Relaxed structures: CaIn2PbBr6

One point defect at a time was put into CaIn2PbBr6: In vacancy (site 1 of 2); Ca-on-In antisite (site 1 of 2); Br-on-In antisite (site 2 of 2). The perfect cell has 30 atoms. Its lattice was held, and the atoms relaxed.

A neutral In vacancy (site 1 of 2) in CaIn2PbBr6 (R3), 30-atom cell, spin-polarized, relaxed in r2SCAN (VASP):
29
Lattice="-8.0294 0 0 -4.0147 -6.9537 0 0 0 19.8495" pbc="T T T"
Br -3.234 -4.58 1.337
Br -6.364 -1.863 1.337
Br -2.446 -0.511 1.337
In -8.029 -4.636 2.435
Pb -4.015 -2.318 3.361
Br -8.76 -6.784 4.803
Br -5.804 -4.195 4.803
Br -9.524 -2.929 4.803
In 0 0 5.897
Ca -8.029 -4.636 6.69
Br -6.295 -6.427 8.112
Br -10.448 -5.242 8.112
Br -7.345 -2.238 8.112
In -4.015 -2.318 9.168
Pb 0 0 10.124
Br -4.756 -4.405 11.493
Br -1.837 -1.916 11.493
Br -5.452 -0.633 11.493
In -8.029 -4.636 12.35
Ca -4.015 -2.318 13.457
Br -7.12 -6.775 14.658
Br -10.337 -4.354 14.658
Br -6.632 -2.779 14.658
Pb -8.029 -4.636 16.415
Br -5.15 -4.686 18.005
Br -1.396 -2.117 18.005
Br -5.498 -0.15 18.005
In -4.015 -2.318 19.209
Ca 0 0 19.539

A neutral In vacancy (site 1 of 2) in CaIn2PbBr6 (R3), 30-atom cell, spin-polarized, relaxed in PBEsol (VASP):
29
Lattice="-7.8869 0 0 -3.9434 -6.8302 0 0 0 19.7843" pbc="T T T"
Br -3.144 -4.481 1.317
Br -6.253 -1.867 1.317
Br -2.434 -0.482 1.317
In -7.887 -4.553 2.457
Pb -3.943 -2.277 3.341
Br -8.676 -6.647 4.764
Br -5.679 -4.19 4.764
Br -9.305 -2.823 4.764
In 0 0 5.901
Ca -7.887 -4.553 6.658
Br -6.219 -6.383 8.059
Br -10.305 -5.083 8.059
Br -7.136 -2.194 8.059
In -3.943 -2.277 9.172
Pb 0 0 10.066
Br -4.718 -4.333 11.454
Br -1.775 -1.92 11.454
Br -5.337 -0.578 11.454
In -7.887 -4.553 12.393
Ca -3.943 -2.277 13.402
Br -6.959 -6.666 14.615
Br -10.18 -4.301 14.615
Br -6.521 -2.694 14.615
Pb -7.887 -4.553 16.373
Br -5.088 -4.615 17.956
Br -1.346 -2.099 17.956
Br -5.396 -0.117 17.956
In -3.943 -2.277 19.171
Ca 0 0 19.471

A neutral Ca-on-In antisite (site 1 of 2) in CaIn2PbBr6 (R3), 30-atom cell, spin-polarized, relaxed in r2SCAN (VASP):
30
Lattice="-8.0294 0 0 -4.0147 -6.9537 0 0 0 19.8495" pbc="T T T"
Ca 0 0 0.038
Br -3.249 -4.559 1.466
Br -6.339 -1.86 1.466
Br -2.456 -0.534 1.466
In -8.029 -4.636 2.439
Pb -4.015 -2.318 3.339
Br -8.81 -6.776 4.886
Br -5.786 -4.242 4.886
Br -9.492 -2.889 4.886
In 0 0 5.743
Ca -8.029 -4.636 6.696
Br -6.314 -6.48 8.147
Br -10.485 -5.199 8.147
Br -7.29 -2.228 8.147
In -4.015 -2.318 8.986
Pb 0 0 10.032
Br -4.924 -4.379 11.433
Br -1.775 -2.074 11.433
Br -5.346 -0.5 11.433
In -8.029 -4.636 12.255
Ca -4.015 -2.318 13.261
Br -2.981 -4.544 14.838
Br -6.459 -2.1 14.838
Br -2.604 -0.31 14.838
Pb -8.029 -4.636 15.618
Ca 0 0 16.184
Br -9.83 -6.545 17.989
Br -5.476 -5.241 17.989
Br -8.783 -2.122 17.989
In -4.015 -2.318 18.859

A neutral Ca-on-In antisite (site 1 of 2) in CaIn2PbBr6 (R3), 30-atom cell, spin-polarized, relaxed in PBEsol (VASP):
30
Lattice="-7.8869 0 0 -3.9434 -6.8302 0 0 0 19.7843" pbc="T T T"
Br -3.136 -4.459 1.371
Br -6.236 -1.885 1.371
Br -2.457 -0.487 1.371
In -7.887 -4.553 2.499
Pb -3.943 -2.277 3.293
Br -8.686 -6.653 4.825
Br -5.669 -4.196 4.825
Br -9.305 -2.812 4.825
In 0 0 5.809
Ca -7.887 -4.553 6.662
Br -6.213 -6.419 8.073
Br -10.339 -5.07 8.073
Br -7.108 -2.171 8.073
In -3.943 -2.277 9.048
Pb 0 0 10.013
Br -4.937 -4.309 11.383
Br -1.686 -2.121 11.383
Br -5.207 -0.4 11.383
In -7.887 -4.553 12.663
Ca -3.943 -2.277 13.17
Br -2.895 -4.446 14.763
Br -6.346 -2.1 14.763
Br -2.589 -0.284 14.763
Pb -7.887 -4.553 15.957
Ca 0 0 16.013
Br -9.646 -6.495 17.856
Br -5.326 -5.106 17.856
Br -8.689 -2.059 17.856
In -3.943 -2.277 18.842
Ca 0 0 19.773

A neutral Br-on-In antisite (site 2 of 2) in CaIn2PbBr6 (R3), 30-atom cell, relaxed in r2SCAN (VASP):
30
Lattice="-8.0294 0 0 -4.0147 -6.9537 0 0 0 19.8495" pbc="T T T"
Ca -8.061 -0.072 0.161
Br -3.241 -4.445 1.345
Br -6.214 -1.812 1.581
Br -2.494 -0.623 1.619
In -7.91 -4.437 1.843
Pb -3.731 -2.533 3.446
Br -5.875 -4.746 4.531
Br -9.032 -2.963 4.474
Br -3.577 -5.95 4.868
Br -9.274 -6.909 5.13
Ca -8.078 -4.621 6.729
Br -6.401 -6.543 7.978
Br -7.169 -2.298 8.077
Br -10.24 -4.943 8.532
In -4.049 -2.275 9.178
Pb -4.053 -6.953 9.781
Br -4.9 -4.503 11.487
Br -1.794 -1.87 11.541
Br -5.621 -0.575 11.583
In -8.162 -4.656 12.231
Ca -4.085 -2.358 13.272
Br -10.46 -4.215 14.78
Br -6.491 -2.847 14.837
Br -3.308 -0.012 14.813
In -0.058 -0.051 15.711
Pb -8.083 -4.683 16.578
Br -9.907 -6.55 18.16
Br -5.646 -5.279 18.309
Br -8.821 -2.259 18.293
In -4.125 -2.327 18.835

A neutral Br-on-In antisite (site 2 of 2) in CaIn2PbBr6 (R3), 30-atom cell, relaxed in PBEsol (VASP):
30
Lattice="-7.8869 0 0 -3.9434 -6.8302 0 0 0 19.7843" pbc="T T T"
Ca -7.913 -0.085 0.168
Br -3.145 -4.385 1.346
Br -6.095 -1.807 1.591
Br -2.471 -0.61 1.604
In -7.784 -4.412 1.877
Pb -3.67 -2.51 3.465
Br -5.796 -4.644 4.499
Br -8.819 -2.892 4.451
Br -3.513 -5.809 4.801
Br -9.062 -6.764 5.038
Ca -7.947 -4.542 6.72
Br -6.278 -6.498 7.863
Br -6.996 -2.233 8.005
Br -10.121 -4.834 8.451
In -3.984 -2.207 9.186
Pb -0.053 -0.01 9.74
Br -4.869 -4.417 11.419
Br -1.742 -1.886 11.497
Br -5.496 -0.52 11.516
In -7.992 -4.566 12.325
Ca -4.022 -2.321 13.202
Br -7.143 -6.82 14.716
Br -2.424 -4.193 14.726
Br -6.439 -2.749 14.736
In -0.087 -0.035 15.784
Pb -7.942 -4.598 16.51
Br -9.696 -6.452 18.129
Br -8.69 -2.223 18.233
Br -5.529 -5.161 18.258
In -4.039 -2.271 18.894
